HfNb2Mo3N6 (P3m1)

The starting structure is that of MoN (P6_3/mmc), with 1/3 of the Mo replaced by Nb and 1/6 of the Mo replaced by Hf in one ordered arrangement.

We optimised the atoms and lattice with plane-wave r2SCAN in VASP, keeping the symmetry. For comparison we relaxed it with PBEsol (VASP) and the machine-learned potential PET-MAD-S 1.6.

Computing times, on virtual CPUs of a shared server
Method | k-points | One run
r2SCAN (VASP) | 12×12×2 | not given
r2SCAN (GPAW) | 12×12×2 | 6.2 min on 8 CPUs
PBEsol (VASP) | 12×12×2 | not given
PET-MAD-S 1.6 | n/a | under 1 s on 1 CPU
One run is the wall time to compute the 12-atom cell from scratch, at fixed geometry with those k-points, plus any analysis of its bands, orbitals and charges, which differs between methods.

A machine-learned potential finds that this structure, once disturbed, distorts and gains at least 10 meV per atom. The density of states is a broadened average over interpolated bands, and can be 20% or more from the value at the Fermi level itself.

The crystal is trigonal (P3m1). Its primitive cell in extended XYZ format, in Å:
12
Lattice="2.521 0 -1.4555 -2.521 0 -1.4555 0 17.2707 0" pbc="T T T"
N 0.84 1.348 -1.456
N -0.84 4.272 -1.456
N 0.84 7.262 -1.456
N -0.84 10.099 -1.456
N 0.84 13.002 -1.456
N -0.84 15.817 -1.456
Nb 0 2.828 0
Nb 0 11.543 0
Mo 0 17.219 0
Mo 0 8.677 0
Mo 0 14.417 0
Hf 0 5.776 0

At 0 K, PET-MAD-S 1.6 finds it unstable, with imaginary vibration in a supercell of 48 atoms (down to 218i cm⁻¹).

Method | Formation energy (eV/atom) | Volume per atom (Å³) | Bulk modulus (GPa) | Density of states within 0.4 eV of E_F (states/eV per atom)
r2SCAN | −0.890 | 10.56 | n/a | 0.38
PBEsol | −0.967 | 10.34 | n/a | 0.38
PET-MAD-S 1.6 | −0.876 | 10.60 | 295 | n/a

It has no band gap in r2SCAN, and the states at the Fermi level are mainly Mo d and Nb d.